Relaxed structures: CoPt3

In CoPt3, one Pt atom in 24 was replaced by Mo, Cd or Bi. All runs used one cell of 32 atoms, in which the atoms and the lattice relaxed.

Mo substituting for Pt in CoPt3 (Pm-3m), 1 in 24, spin-polarized, relaxed in PBEsol:
{"group": "P4/mmm", "cell": {"a": 7.646, "c": 7.671}, "sites": [["Co", "4j", 0.2476, 0.2476, 0], ["Co", "4k", 0.2492, 0.2492, 0.5], ["Mo", "1a", 0, 0, 0], ["Pt", "1b", 0, 0, 0.5], ["Pt", "1c", 0.5, 0.5, 0], ["Pt", "1d", 0.5, 0.5, 0.5], ["Pt", "2e", 0, 0.5, 0.5], ["Pt", "2f", 0, 0.5, 0], ["Pt", "8s", 0, 0.2479, 0.2454], ["Pt", "8t", 0.2491, 0.5, 0.2507]]}

Cd substituting for Pt in CoPt3 (Pm-3m), 1 in 24, spin-polarized, relaxed in PBEsol:
{"group": "P4/mmm", "cell": {"a": 7.672, "c": 7.69}, "sites": [["Cd", "1a", 0, 0, 0], ["Co", "4j", 0.2554, 0.2554, 0], ["Co", "4k", 0.2497, 0.2497, 0.5], ["Pt", "1b", 0, 0, 0.5], ["Pt", "1c", 0.5, 0.5, 0], ["Pt", "1d", 0.5, 0.5, 0.5], ["Pt", "2e", 0, 0.5, 0.5], ["Pt", "2f", 0, 0.5, 0], ["Pt", "8s", 0, 0.2513, 0.2519], ["Pt", "8t", 0.2498, 0.5, 0.2505]]}

Bi substituting for Pt in CoPt3 (Pm-3m), 1 in 24, spin-polarized, relaxed in PBEsol:
{"group": "P4/mmm", "cell": {"a": 7.705, "c": 7.718}, "sites": [["Bi", "1a", 0, 0, 0], ["Co", "4j", 0.2601, 0.2601, 0], ["Co", "4k", 0.2503, 0.2503, 0.5], ["Pt", "1b", 0, 0, 0.5], ["Pt", "1c", 0.5, 0.5, 0], ["Pt", "1d", 0.5, 0.5, 0.5], ["Pt", "2e", 0, 0.5, 0.5], ["Pt", "2f", 0, 0.5, 0], ["Pt", "8s", 0, 0.2538, 0.2537], ["Pt", "8t", 0.2507, 0.5, 0.2511]]}
